Cubic NaLaAuBi from first principles

The starting structure is a calculated one from the Alexandria database (agm001374190).

How was it computed?
Structure relaxed by r2SCAN in the program VASP. Also run on that structure: the hybrid HSE06 (VASP). Relaxed separately: PBEsol (VASP) and the machine-learned potential PET-OMat-S.

Computing times, on virtual CPUs of a shared Intel Xeon server
Method | k-points | One run
r2SCAN (VASP) | 6×6×6 | not given
PBEsol (VASP) | 6×6×6 | not given
MGGAC (VASP) | 6×6×6 | not given
SCAN (GPAW) | 6×6×6 | 7.2 min on 2 CPUs
HSE06 (VASP) | 4×4×4 | not given
HSEsol (VASP) | 4×4×4 | not given
PET-OMat-S | n/a | under 1 s on 1 CPU
One run is the wall time to compute the 4-atom cell from scratch, at fixed geometry with those k-points, plus any analysis of its bands, orbitals and charges, which differs between methods.

Spin-orbit coupling is left out of the properties listed below, though the crystal holds Bi.

What does the calculation predict?
Property | Method and value
Band gap (eV) | r2SCAN gives 0.39, HSE06 gives 0.31, PBEsol gives 0.15
Formation energy (eV/atom) | r2SCAN gives −0.795, PBEsol gives −0.637, PET-OMat-S gives −0.670
Volume per atom (Å³) | r2SCAN gives 27.71, PBEsol gives 26.57, PET-OMat-S gives 28.20
Bulk modulus (GPa) | PBEsol gives 51, PET-OMat-S gives 42
Harmonic-mean electron mass (m_e) | r2SCAN gives 0.148
Harmonic-mean hole mass (m_e) | r2SCAN gives 0.48
Shear modulus (GPa) | PBEsol gives 19, PET-OMat-S gives 16
Debye temperature from elasticity (K) | PBEsol gives 165, PET-OMat-S gives 152

In r2SCAN the gap is indirect.

What is known of its stability?
At 0 K, PBEsol finds no imaginary vibration at the zone centre.

Where are the atoms?
data_NaLaAuBi
_symmetry_space_group_name_H-M 'F-43m'
_symmetry_Int_Tables_number 216
_cell_length_a 7.625
_cell_length_b 7.625
_cell_length_c 7.625
_cell_angle_alpha 90
_cell_angle_beta 90
_cell_angle_gamma 90
loop_
_atom_site_label
_atom_site_fract_x
_atom_site_fract_y
_atom_site_fract_z
Na1 0 0 0
La1 0 0 0.5
Au1 0.25 0.25 0.25
Bi1 0.25 0.25 0.75